Relaxed structures: TiMo4Cr3N8

Biaxial strain was applied to TiMo4Cr3N8 in the (0001) plane. Positive strain is tensile. The atoms and the rest of the lattice relaxed, so that the only stress is the imposed one.

TiMo4Cr3N8 (P3m1), relaxed in PBEsol (VASP):
{"group": "P3m1", "cell": {"a": 2.783, "c": 21.648}, "sites": [["Cr", "1a", 0, 0, 0.2568], ["Cr", "1a", 0, 0, 0.372], ["Cr", "1a", 0, 0, 0.7458], ["Mo", "1a", 0, 0, 0.0012], ["Mo", "1a", 0, 0, 0.1335], ["Mo", "1a", 0, 0, 0.4968], ["Mo", "1a", 0, 0, 0.8692], ["N", "1b", "1/3", "2/3", 0.0697], ["N", "1b", "1/3", "2/3", 0.1968], ["N", "1b", "1/3", "2/3", 0.5615], ["N", "1b", "1/3", "2/3", 0.6898], ["N", "1c", "2/3", "1/3", 0.3136], ["N", "1c", "2/3", "1/3", 0.4283], ["N", "1c", "2/3", "1/3", 0.8062], ["N", "1c", "2/3", "1/3", 0.9334], ["Ti", "1a", 0, 0, 0.6255]]}

TiMo4Cr3N8 (P3m1), -1.5% biaxial strain in the (0001) plane, relaxed in r2SCAN (VASP):
{"group": "P3m1", "cell": {"a": 2.765, "c": 21.948}, "sites": [["Cr", "1a", 0, 0, 0.257], ["Cr", "1a", 0, 0, 0.3718], ["Cr", "1a", 0, 0, 0.7455], ["Mo", "1a", 0, 0, 0.0013], ["Mo", "1a", 0, 0, 0.1338], ["Mo", "1a", 0, 0, 0.497], ["Mo", "1a", 0, 0, 0.869], ["N", "1b", "1/3", "2/3", 0.0703], ["N", "1b", "1/3", "2/3", 0.1968], ["N", "1b", "1/3", "2/3", 0.5616], ["N", "1b", "1/3", "2/3", 0.6896], ["N", "1c", "2/3", "1/3", 0.3138], ["N", "1c", "2/3", "1/3", 0.4278], ["N", "1c", "2/3", "1/3", 0.8066], ["N", "1c", "2/3", "1/3", 0.9327], ["Ti", "1a", 0, 0, 0.6254]]}

TiMo4Cr3N8 (P3m1), -1.5% biaxial strain in the (0001) plane, relaxed in PBEsol (VASP):
{"group": "P3m1", "cell": {"a": 2.741, "c": 21.824}, "sites": [["Cr", "1a", 0, 0, 0.2569], ["Cr", "1a", 0, 0, 0.3719], ["Cr", "1a", 0, 0, 0.7456], ["Mo", "1a", 0, 0, 0.0013], ["Mo", "1a", 0, 0, 0.1336], ["Mo", "1a", 0, 0, 0.4969], ["Mo", "1a", 0, 0, 0.8692], ["N", "1b", "1/3", "2/3", 0.0697], ["N", "1b", "1/3", "2/3", 0.1971], ["N", "1b", "1/3", "2/3", 0.5615], ["N", "1b", "1/3", "2/3", 0.6898], ["N", "1c", "2/3", "1/3", 0.3139], ["N", "1c", "2/3", "1/3", 0.4279], ["N", "1c", "2/3", "1/3", 0.8061], ["N", "1c", "2/3", "1/3", 0.9334], ["Ti", "1a", 0, 0, 0.6253]]}

TiMo4Cr3N8 (P3m1), -3% biaxial strain in the (0001) plane, relaxed in r2SCAN (VASP):
{"group": "P3m1", "cell": {"a": 2.723, "c": 22.128}, "sites": [["Cr", "1a", 0, 0, 0.257], ["Cr", "1a", 0, 0, 0.3717], ["Cr", "1a", 0, 0, 0.7452], ["Mo", "1a", 0, 0, 0.0014], ["Mo", "1a", 0, 0, 0.1338], ["Mo", "1a", 0, 0, 0.4971], ["Mo", "1a", 0, 0, 0.8691], ["N", "1b", "1/3", "2/3", 0.0702], ["N", "1b", "1/3", "2/3", 0.197], ["N", "1b", "1/3", "2/3", 0.5616], ["N", "1b", "1/3", "2/3", 0.6896], ["N", "1c", "2/3", "1/3", 0.314], ["N", "1c", "2/3", "1/3", 0.4274], ["N", "1c", "2/3", "1/3", 0.8066], ["N", "1c", "2/3", "1/3", 0.9328], ["Ti", "1a", 0, 0, 0.6253]]}

TiMo4Cr3N8 (P3m1), -3% biaxial strain in the (0001) plane, relaxed in PBEsol (VASP):
{"group": "P3m1", "cell": {"a": 2.7, "c": 22.006}, "sites": [["Cr", "1a", 0, 0, 0.257], ["Cr", "1a", 0, 0, 0.3718], ["Cr", "1a", 0, 0, 0.7453], ["Mo", "1a", 0, 0, 0.0014], ["Mo", "1a", 0, 0, 0.1337], ["Mo", "1a", 0, 0, 0.497], ["Mo", "1a", 0, 0, 0.8692], ["N", "1b", "1/3", "2/3", 0.0697], ["N", "1b", "1/3", "2/3", 0.1975], ["N", "1b", "1/3", "2/3", 0.5614], ["N", "1b", "1/3", "2/3", 0.6897], ["N", "1c", "2/3", "1/3", 0.3142], ["N", "1c", "2/3", "1/3", 0.4275], ["N", "1c", "2/3", "1/3", 0.806], ["N", "1c", "2/3", "1/3", 0.9334], ["Ti", "1a", 0, 0, 0.6252]]}

TiMo4Cr3N8 (P3m1), -4.5% biaxial strain in the (0001) plane, relaxed in r2SCAN (VASP):
{"group": "P3m1", "cell": {"a": 2.681, "c": 22.31}, "sites": [["Cr", "1a", 0, 0, 0.257], ["Cr", "1a", 0, 0, 0.3716], ["Cr", "1a", 0, 0, 0.745], ["Mo", "1a", 0, 0, 0.0015], ["Mo", "1a", 0, 0, 0.1338], ["Mo", "1a", 0, 0, 0.4972], ["Mo", "1a", 0, 0, 0.8691], ["N", "1b", "1/3", "2/3", 0.0701], ["N", "1b", "1/3", "2/3", 0.1973], ["N", "1b", "1/3", "2/3", 0.5616], ["N", "1b", "1/3", "2/3", 0.6896], ["N", "1c", "2/3", "1/3", 0.3143], ["N", "1c", "2/3", "1/3", 0.427], ["N", "1c", "2/3", "1/3", 0.8065], ["N", "1c", "2/3", "1/3", 0.9329], ["Ti", "1a", 0, 0, 0.6252]]}

TiMo4Cr3N8 (P3m1), -4.5% biaxial strain in the (0001) plane, relaxed in PBEsol (VASP):
{"group": "P3m1", "cell": {"a": 2.658, "c": 22.194}, "sites": [["Cr", "1a", 0, 0, 0.2571], ["Cr", "1a", 0, 0, 0.3718], ["Cr", "1a", 0, 0, 0.745], ["Mo", "1a", 0, 0, 0.0015], ["Mo", "1a", 0, 0, 0.1338], ["Mo", "1a", 0, 0, 0.497], ["Mo", "1a", 0, 0, 0.8692], ["N", "1b", "1/3", "2/3", 0.0696], ["N", "1b", "1/3", "2/3", 0.1979], ["N", "1b", "1/3", "2/3", 0.5614], ["N", "1b", "1/3", "2/3", 0.6897], ["N", "1c", "2/3", "1/3", 0.3145], ["N", "1c", "2/3", "1/3", 0.4271], ["N", "1c", "2/3", "1/3", 0.8058], ["N", "1c", "2/3", "1/3", 0.9336], ["Ti", "1a", 0, 0, 0.6251]]}

TiMo4Cr3N8 (P3m1), -4.5% biaxial strain in the (0001) plane, other dimensions held, relaxed in r2SCAN (VASP):
{"group": "P3m1", "cell": {"a": 2.681, "c": 21.772}, "sites": [["Cr", "1a", 0, 0, 0.257], ["Cr", "1a", 0, 0, 0.3718], ["Cr", "1a", 0, 0, 0.7452], ["Mo", "1a", 0, 0, 0.0013], ["Mo", "1a", 0, 0, 0.1339], ["Mo", "1a", 0, 0, 0.4972], ["Mo", "1a", 0, 0, 0.8688], ["N", "1b", "1/3", "2/3", 0.0699], ["N", "1b", "1/3", "2/3", 0.1977], ["N", "1b", "1/3", "2/3", 0.5621], ["N", "1b", "1/3", "2/3", 0.6891], ["N", "1c", "2/3", "1/3", 0.3144], ["N", "1c", "2/3", "1/3", 0.4277], ["N", "1c", "2/3", "1/3", 0.8056], ["N", "1c", "2/3", "1/3", 0.9329], ["Ti", "1a", 0, 0, 0.6254]]}

TiMo4Cr3N8 (P3m1), -4.5% biaxial strain in the (0001) plane, other dimensions held, relaxed in PBEsol (VASP):
{"group": "P3m1", "cell": {"a": 2.658, "c": 21.648}, "sites": [["Cr", "1a", 0, 0, 0.2571], ["Cr", "1a", 0, 0, 0.3719], ["Cr", "1a", 0, 0, 0.7451], ["Mo", "1a", 0, 0, 0.0013], ["Mo", "1a", 0, 0, 0.1339], ["Mo", "1a", 0, 0, 0.497], ["Mo", "1a", 0, 0, 0.8689], ["N", "1b", "1/3", "2/3", 0.0695], ["N", "1b", "1/3", "2/3", 0.1982], ["N", "1b", "1/3", "2/3", 0.5619], ["N", "1b", "1/3", "2/3", 0.6892], ["N", "1c", "2/3", "1/3", 0.3146], ["N", "1c", "2/3", "1/3", 0.4277], ["N", "1c", "2/3", "1/3", 0.805], ["N", "1c", "2/3", "1/3", 0.9335], ["Ti", "1a", 0, 0, 0.6252]]}
